Relaxed structures: NaRhO2

In NaRhO2, a fraction x of the Na atoms was replaced by Li. Every composition used one cell of 12 atoms with 3 of these sites, and the atoms and the lattice relaxed.

Na2LiRh3O6 (C2/m), relaxed in PBEsol (VASP):
{"group": "C2/m", "cell": {"a": 5.374, "b": 9.302, "c": 5.267, "beta": 109.96}, "sites": [["Li", "2a", 0, 0, 0], ["Na", "4g", 0, 0.3331, 0], ["O", "4i", 0.2297, 0, 0.7034], ["O", "8j", 0.238, 0.336, 0.7052], ["Rh", "2d", 0, 0.5, 0.5], ["Rh", "4h", 0, 0.1671, 0.5]]}

Na2LiRh3O6 (C2/m), relaxed in LDA (SIESTA):
{"group": "C2/m", "cell": {"a": 5.329, "b": 9.224, "c": 5.177, "beta": 110.15}, "sites": [["Li", "2a", 0, 0, 0], ["Na", "4g", 0, 0.3332, 0], ["O", "4i", 0.2307, 0, 0.7065], ["O", "8j", 0.2391, 0.336, 0.7085], ["Rh", "2d", 0, 0.5, 0.5], ["Rh", "4h", 0, 0.1672, 0.5]]}

NaLi2Rh3O6 (C2/m), relaxed in PBEsol (VASP):
{"group": "C2/m", "cell": {"a": 5.334, "b": 9.223, "c": 5.125, "beta": 110.46}, "sites": [["Li", "4g", 0, 0.1638, 0], ["Na", "2b", 0, 0.5, 0], ["O", "4i", 0.2461, 0.5, 0.7173], ["O", "8j", 0.2356, 0.1697, 0.7136], ["Rh", "2c", 0, 0, 0.5], ["Rh", "4h", 0, 0.334, 0.5]]}
